UAu4Al (F-43m)

This crystal was built from UNi4Al (F-43m) by replacing Ni by Au.

PBEsol: plane-wave DFT (VASP), gave the structure
HSE06: hybrid DFT (our DFT code), relaxed for itself

Computing times, on virtual CPUs of a shared AMD EPYC server
Method | k-points | One run
PBEsol (VASP) | 9×9×9 | not given
r2SCAN (VASP) | 9×9×9 | not given
rMS-RPBEl (VASP) | 9×9×9 | not given
HSE06 (our DFT code) | 7×7×7 | 2.3 min on 12 CPUs
HISS (our DFT code) | 7×7×7 | 2.7 min on 16 CPUs
One run is the wall time to compute the 6-atom cell from scratch, at fixed geometry with those k-points, plus any analysis of its bands, orbitals and charges, which differs between methods.

A machine-learned potential finds that this structure, once disturbed, distorts and gains at least 149 meV per atom. In compounds of U, Np and Pu the orbital moment opposes the spin and is usually the larger, so a spin moment doesn't compare with a measured moment. Several 5f metals to which DFT gives moments, such as δ-Pu and UAl2, really have no magnetic order. Spin-orbit coupling is strong in a 5f shell, and a method leaves it out unless its name or settings say otherwise. Spin-orbit coupling splits 5f bands by about 1 eV, so the gaps, masses and densities of states of a method without it are rough. PBEsol: Without a Hubbard U, the 5f levels lie too near the Fermi level, and PBEsol's volumes for magnetic 5f compounds are typically 4 to 5% below the measured ones. HSE06: A partly filled 5f shell can settle in one of several states, which need not be the lowest, nor the same in every cell. HSE06 tends to make a metal's bands too wide and its moments too large, so a GGA is often nearer to measurement. The density of states is a broadened average over interpolated bands, and can be 20% or more from the value at the Fermi level itself. Bulk UAu4Al was computed with parallel spins. At its relaxed geometry under PBEsol, one antiparallel start ends within 15 meV per magnetic atom, so the true order is left open.

The crystal is cubic (F-43m). Its primitive cell in extended XYZ format, in Å:
6
Lattice="-2.735 -2.735 3.8679 0 -5.47 0 2.735 -2.735 3.8679" pbc="T T T"
Al 0 -8.205 5.802
Au 0 -1.365 0.965
Au -1.37 -2.735 2.903
Au 0 -4.105 0.965
Au 1.37 -2.735 2.903
U 0 -5.47 3.868

Property | PBEsol | HSE06
Formation energy (eV/atom) | 0.026 | −0.157
Spin moment per atom (μB) | 0.47 | 0.50
Volume per atom (Å³) | 19.29 | 20.03
Density of states at E_F (states/eV per atom) | 1.65 | 1.08

It has no band gap in PBEsol, and the states at the Fermi level are mainly U f. It has none in HSE06 or HISS either.

At 0 K, the machine-learned potential MACE-MPA-0 finds it unstable, with imaginary vibration at the zone centre (down to 43i cm⁻¹). In PBEsol it is unstable against its elements.